Relaxed structures: CuRh2Se4

Hydrostatic pressure was applied to CuRh2Se4. The atoms and the lattice relaxed at each pressure.

CuRh2Se4 (Fd-3m), at 5 GPa, relaxed in r2SCAN (VASP):
{"group": "Fd-3m", "origin": 2, "cell": {"a": 10.156}, "sites": [["Cu", "8b", 0.125, 0.125, 0.625], ["Rh", "16c", 0, 0, 0], ["Se", "32e", 0.008, 0.008, 0.242]]}

CuRh2Se4 (Fd-3m), at 5 GPa, relaxed in PBEsol (VASP):
{"group": "Fd-3m", "origin": 2, "cell": {"a": 10.083}, "sites": [["Cu", "8b", 0.125, 0.125, 0.625], ["Rh", "16c", 0, 0, 0], ["Se", "32e", 0.0081, 0.0081, 0.2419]]}

CuRh2Se4 (Fd-3m), at 10 GPa, relaxed in r2SCAN (VASP):
{"group": "Fd-3m", "origin": 2, "cell": {"a": 10.034}, "sites": [["Cu", "8b", 0.125, 0.125, 0.625], ["Rh", "16c", 0, 0, 0], ["Se", "32e", 0.0072, 0.0072, 0.2428]]}

CuRh2Se4 (Fd-3m), at 10 GPa, relaxed in PBEsol (VASP):
{"group": "Fd-3m", "origin": 2, "cell": {"a": 9.965}, "sites": [["Cu", "8a", 0.125, 0.125, 0.125], ["Rh", "16d", 0, 0, 0.5], ["Se", "32e", 0.0073, 0.0073, 0.7427]]}

CuRh2Se4 (Fd-3m), at 15 GPa, relaxed in r2SCAN (VASP):
{"group": "Fd-3m", "origin": 2, "cell": {"a": 9.93}, "sites": [["Cu", "8b", 0.125, 0.125, 0.625], ["Rh", "16c", 0, 0, 0], ["Se", "32e", 0.0065, 0.0065, 0.2435]]}

CuRh2Se4 (Fd-3m), at 15 GPa, relaxed in PBEsol (VASP):
{"group": "Fd-3m", "origin": 2, "cell": {"a": 9.866}, "sites": [["Cu", "8a", 0.125, 0.125, 0.125], ["Rh", "16d", 0, 0, 0.5], ["Se", "32e", 0.0067, 0.0067, 0.7433]]}

CuRh2Se4 (Fd-3m), at 20 GPa, relaxed in r2SCAN (VASP):
{"group": "Fd-3m", "origin": 2, "cell": {"a": 9.84}, "sites": [["Cu", "8a", 0.125, 0.125, 0.125], ["Rh", "16d", 0, 0, 0.5], ["Se", "32e", 0.0061, 0.0061, 0.7439]]}

CuRh2Se4 (Fd-3m), at 20 GPa, relaxed in PBEsol (VASP):
{"group": "Fd-3m", "origin": 2, "cell": {"a": 9.78}, "sites": [["Cu", "8a", 0.125, 0.125, 0.125], ["Rh", "16d", 0, 0, 0.5], ["Se", "32e", 0.0062, 0.0062, 0.7438]]}
